Relaxed structures: MgCdC2O6

In MgCdC2O6, one Mg atom in 4 was replaced by Li, Ca or Ga. All runs used one cell of 40 atoms, in which the atoms and the lattice relaxed.

Li substituting for Mg in MgCdC2O6 (R-3), 1 in 4, spin-polarized, relaxed in r2SCAN (VASP):
{"group": "R-3", "cell": {"a": 9.589, "c": 15.584}, "sites": [["C", "6c", 0, 0, 0.2438], ["C", "18f", 0, 0.4991, 0.7541], ["Cd", "3a", 0, 0, 0], ["Cd", "9e", 0, 0.5, 0], ["Li", "3b", 0, 0, 0.5], ["Mg", "9d", 0, 0.5, 0.5], ["O", "18f", 0.0146, 0.1412, 0.7559], ["O", "18f", 0.0156, 0.641, 0.755], ["O", "18f", 0.0244, 0.2049, 0.0881], ["O", "18f", 0.0405, 0.8461, 0.5821]]}

Li substituting for Mg in MgCdC2O6 (R-3), 1 in 4, spin-polarized, relaxed in PBE (Quantum ESPRESSO):
{"group": "R-3", "cell": {"a": 9.686, "c": 15.942}, "sites": [["C", "6c", 0, 0, 0.2437], ["C", "18f", 0.0005, 0.4991, 0.7537], ["Cd", "3a", 0, 0, 0], ["Cd", "9e", 0, 0.5, 0], ["Li", "3b", 0, 0, 0.5], ["Mg", "9d", 0, 0.5, 0.5], ["O", "18f", 0.0139, 0.1401, 0.756], ["O", "18f", 0.0149, 0.6397, 0.755], ["O", "18f", 0.0252, 0.2048, 0.088], ["O", "18f", 0.0409, 0.8451, 0.5831]]}

Ca substituting for Mg in MgCdC2O6 (R-3), 1 in 4, relaxed in r2SCAN (VASP):
{"group": "R-3", "cell": {"a": 9.685, "c": 15.845}, "sites": [["C", "6c", 0, 0, 0.2427], ["C", "18f", 0.0082, 0.5026, 0.7522], ["Ca", "3b", 0, 0, 0.5], ["Cd", "3a", 0, 0, 0], ["Cd", "9e", 0, 0.5, 0], ["Mg", "9d", 0, 0.5, 0.5], ["O", "18f", 0.0131, 0.1396, 0.7568], ["O", "18f", 0.0169, 0.6399, 0.7564], ["O", "18f", 0.0222, 0.1992, 0.0886], ["O", "18f", 0.0432, 0.8398, 0.5889]]}

Ca substituting for Mg in MgCdC2O6 (R-3), 1 in 4, relaxed in PBE (Quantum ESPRESSO):
{"group": "R-3", "cell": {"a": 9.773, "c": 16.16}, "sites": [["C", "6c", 0, 0, 0.243], ["C", "18f", 0.0074, 0.5018, 0.7522], ["Ca", "3b", 0, 0, 0.5], ["Cd", "3a", 0, 0, 0], ["Cd", "9e", 0, 0.5, 0], ["Mg", "9d", 0, 0.5, 0.5], ["O", "18f", 0.013, 0.1388, 0.7565], ["O", "18f", 0.0158, 0.6382, 0.7564], ["O", "18f", 0.0231, 0.2002, 0.0882], ["O", "18f", 0.0426, 0.8394, 0.5882]]}

Ga substituting for Mg in MgCdC2O6 (R-3), 1 in 4, relaxed in r2SCAN (VASP):
{"group": "R-3", "cell": {"a": 9.585, "c": 15.775}, "sites": [["C", "6c", 0, 0, 0.2426], ["C", "18f", 0.0033, 0.5005, 0.2403], ["Cd", "3a", 0, 0, 0], ["Cd", "9e", 0, 0.5, 0], ["Ga", "3b", 0, 0, 0.5], ["Mg", "9d", 0, 0.5, 0.5], ["O", "18f", 0.0124, 0.6401, 0.7582], ["O", "18f", 0.017, 0.1424, 0.756], ["O", "18f", 0.0271, 0.214, 0.0887], ["O", "18f", 0.0379, 0.8527, 0.5734]]}

Ga substituting for Mg in MgCdC2O6 (R-3), 1 in 4, relaxed in PBE (Quantum ESPRESSO):
{"group": "R-3", "cell": {"a": 9.686, "c": 16.113}, "sites": [["C", "6c", 0, 0, 0.2429], ["C", "18f", 0.0032, 0.5004, 0.2406], ["Cd", "3a", 0, 0, 0], ["Cd", "9e", 0, 0.5, 0], ["Ga", "3b", 0, 0, 0.5], ["Mg", "9d", 0, 0.5, 0.5], ["O", "18f", 0.0118, 0.6391, 0.7583], ["O", "18f", 0.0165, 0.1413, 0.7559], ["O", "18f", 0.0282, 0.2144, 0.0888], ["O", "18f", 0.0382, 0.8514, 0.5734]]}
